Relaxed structures: CuI2O6

In CuI2O6, one O atom in 24 (site 3 of 6) was replaced by N, F or S. All runs used one cell of 36 atoms, in which the atoms and the lattice relaxed.

N substituting for O (site 3 of 6) in CuI2O6 (P21), 1 in 24, spin-polarized, relaxed in PBEsol (doubtful):
36
Lattice="5.5527 5.0043 -0.0237 5.5423 -4.9929 -0.0433 -4.4203 -0.0212 -9.0664" pbc="T T T"
O 1.787 3.469 -8.52
N 1.741 -1.43 -8.388
I 5.156 0.343 -8.281
O -1.983 1.207 -8.322
O 3.581 1.268 -8.348
I -0.388 0.303 -8.192
O 0.396 -3.347 -7.057
O 0.372 1.555 -7.006
Cu 2.028 -2.493 -6.891
Cu 2.057 2.481 -6.875
O 3.541 -1.421 -6.527
O 3.564 3.651 -6.483
O 6.081 -1.039 -5.685
O 0.545 -0.98 -5.569
O 2.576 -3.481 -5.338
O 2.648 1.506 -5.306
I 4.694 -2.131 -5.205
I 4.694 2.927 -5.195
I 7.47 0.418 -3.977
I 1.963 0.427 -3.928
O 4.044 -1.053 -3.828
O 3.984 3.955 -3.797
O 0.538 1.488 -3.489
O 6.038 1.457 -3.523
O 3.077 -3.855 -2.704
O 3.108 1.111 -2.643
Cu 4.637 -0.023 -2.26
Cu -0.941 -0.032 -2.247
O 0.78 -0.925 -2.127
O 6.37 -0.839 -2.082
I 7.105 2.857 -0.942
I 7.137 -2.059 -0.818
O 3.148 -1.27 -0.793
O 8.787 -1.108 -0.754
O 4.919 -4.008 -0.673
O 4.892 0.986 -0.626

F substituting for O (site 3 of 6) in CuI2O6 (P21), 1 in 24, spin-polarized, relaxed in r2SCAN:
36
Lattice="5.5498 5.0026 0.1122 5.6654 -5.1239 0.2059 -4.785 0.1305 -9.4555" pbc="T T T"
F 1.764 -1.462 -8.713
O 1.659 3.715 -8.693
I -0.625 0.521 -8.377
O 3.312 1.328 -8.398
O -2.222 1.358 -8.445
I 4.899 0.479 -8.288
O 0.191 -3.327 -7.28
O 0.173 1.73 -7.244
Cu 1.884 2.657 -7.02
Cu 1.941 -2.5 -6.919
O 3.444 3.746 -6.459
O 3.409 -1.288 -6.398
O 0.456 -0.948 -5.744
O 5.985 -1.03 -5.549
O 2.36 1.61 -5.38
I 4.572 3.016 -5.207
O 2.189 -3.333 -5.112
I 4.516 -1.996 -5.119
I 1.715 0.53 -4.053
I 7.385 0.362 -3.751
O 3.934 3.962 -3.789
O 3.91 -0.964 -3.719
O 0.144 1.329 -3.709
O 5.83 1.097 -3.122
O 2.683 1.438 -2.691
O 8.512 1.033 -2.472
Cu -1.098 -0.006 -2.313
O 0.744 -0.93 -2.076
Cu 4.569 -0.113 -2.086
O 6.513 -1.37 -2.003
I 7.396 -2.509 -0.927
O 3.219 -1.126 -0.857
I 7.175 2.961 -0.79
O 8.907 -1.584 -0.685
O 4.896 -4.071 -0.499
O 4.953 0.945 -0.478

F substituting for O (site 3 of 6) in CuI2O6 (P21), 1 in 24, spin-polarized, relaxed in PBEsol:
36
Lattice="5.4753 4.8909 0.1057 5.6418 -5.0674 0.1787 -4.7193 0.135 -9.3175" pbc="T T T"
F 1.693 -1.435 -8.573
O 1.61 3.61 -8.578
O -2.233 1.323 -8.411
I -0.632 0.463 -8.288
O 3.268 1.266 -8.347
I 4.858 0.39 -8.183
O 0.18 -3.281 -7.107
O 0.128 1.692 -7.097
Cu 1.858 2.579 -6.921
Cu 1.934 -2.469 -6.839
O 3.439 -1.296 -6.396
O 3.436 3.659 -6.425
O 0.503 -0.935 -5.603
O 5.992 -1.033 -5.466
O 2.391 1.558 -5.313
O 2.305 -3.303 -5.102
I 4.512 -2.036 -5.072
I 4.512 2.889 -5.123
I 1.7 0.446 -3.982
O 3.847 -0.962 -3.691
I 7.34 0.28 -3.722
O 3.823 3.886 -3.729
O 0.142 1.316 -3.65
O 5.775 1.091 -3.146
O 2.681 1.392 -2.593
O 8.445 1.009 -2.425
Cu -1.069 0.005 -2.269
O 0.759 -0.934 -2.102
Cu 4.539 -0.125 -2.091
O 6.475 -1.325 -2.041
I 7.334 -2.503 -0.938
O 3.244 -1.145 -0.831
I 7.104 2.807 -0.796
O 8.845 -1.542 -0.654
O 4.943 -4.02 -0.492
O 4.956 0.921 -0.498

S substituting for O (site 3 of 6) in CuI2O6 (P21), 1 in 24, spin-polarized, relaxed in r2SCAN:
36
Lattice="5.5485 5.234 -0.0461 5.7018 -5.3977 0.0762 -4.5623 0.1724 -9.2449" pbc="T T T"
O -2.191 1.691 -8.585
O 1.734 3.755 -8.622
O 3.61 1.486 -8.473
I -0.683 0.704 -8.394
S 1.614 -1.227 -8.339
I 5.103 0.493 -8.319
O 0.22 1.789 -7.197
O 5.972 1.505 -7.044
Cu 1.963 2.672 -6.99
Cu 2.131 -2.771 -6.818
O 3.521 3.756 -6.522
O 3.664 -1.591 -6.392
O 6.269 -1.25 -5.634
O 0.537 -1.111 -5.637
O 2.509 1.534 -5.447
O 2.783 -3.866 -5.348
I 4.652 3.134 -5.217
I 4.819 -2.186 -5.106
I 7.638 0.425 -3.972
I 1.973 0.496 -4.027
O 3.999 4.206 -3.875
O 4.143 -1.039 -3.832
O 0.539 1.453 -3.491
O 6.246 1.494 -3.549
O 3.162 1.191 -2.806
O 3.267 -4.151 -2.671
Cu -0.967 0.02 -2.259
Cu 4.648 0.002 -2.285
O 6.355 -0.989 -2.151
O 0.672 -1.033 -2.048
I 7.189 -2.204 -1.004
O 8.801 -1.371 -0.928
I 7.088 3.061 -0.943
O 3.088 -1.245 -0.834
O 4.821 1.033 -0.642
O 5.043 -4.381 -0.516

S substituting for O (site 3 of 6) in CuI2O6 (P21), 1 in 24, spin-polarized, relaxed in PBEsol:
36
Lattice="5.4984 5.0957 -0.0501 5.6418 -5.2462 0.0768 -4.5148 0.1689 -9.1802" pbc="T T T"
O -2.211 1.634 -8.556
O 1.68 3.668 -8.569
O 3.511 1.434 -8.474
S 1.599 -1.16 -8.268
I 5.03 0.449 -8.287
I -0.684 0.628 -8.336
O 0.203 1.74 -7.099
O 5.859 1.504 -6.974
Cu 1.946 2.605 -6.94
Cu 2.088 -2.678 -6.766
O 3.521 3.678 -6.536
O 3.639 -1.502 -6.4
O 6.231 -1.17 -5.57
O 0.565 -1.042 -5.584
O 2.55 1.504 -5.411
O 2.78 -3.742 -5.31
I 4.626 3.013 -5.203
I 4.772 -2.16 -5.095
I 1.951 0.451 -3.986
I 7.549 0.384 -3.934
O 3.932 4.098 -3.851
O 4.05 -1.014 -3.797
O 0.517 1.468 -3.491
O 6.152 1.493 -3.542
O 3.112 1.182 -2.725
O 3.207 -4.006 -2.603
Cu -0.948 0.031 -2.254
Cu 4.612 0.004 -2.269
O 6.324 -0.944 -2.16
O 0.719 -0.965 -2.073
I 7.142 -2.202 -0.992
O 8.762 -1.339 -0.888
I 7.03 2.935 -0.939
O 3.105 -1.236 -0.787
O 4.813 1.012 -0.629
O 5.018 -4.231 -0.518
